Relaxed structures: MgCdTe2

The crystal structure of MgCdTe2 was changed from Cm to R3m, P-4m2 or I-42d. The composition was held, and the atoms and the lattice relaxed within each structure's symmetry.

MgCdTe2 (Cm), relaxed in PBE:
{"group": "Cm", "cell": {"a": 16.074, "b": 9.28, "c": 7.588, "beta": 90.0}, "sites": [["Cd", "2a", 0.1663, 0.5, 0.5016], ["Cd", "2a", 0.3328, 0, 0.9998], ["Cd", "4b", 0.4173, 0.2503, 0.5008], ["Mg", "2a", 0.166, 0, 0.5011], ["Mg", "2a", 0.3327, 0.5, 0.9975], ["Mg", "4b", 0.0838, 0.2499, 0.9989], ["Te", "2a", 0.1645, 0, 0.8729], ["Te", "2a", 0.1663, 0.5, 0.8798], ["Te", "2a", 0.3314, 0, 0.3779], ["Te", "2a", 0.3332, 0.5, 0.3699], ["Te", "4b", 0.0846, 0.2472, 0.3715], ["Te", "4b", 0.4177, 0.2527, 0.8786]]}
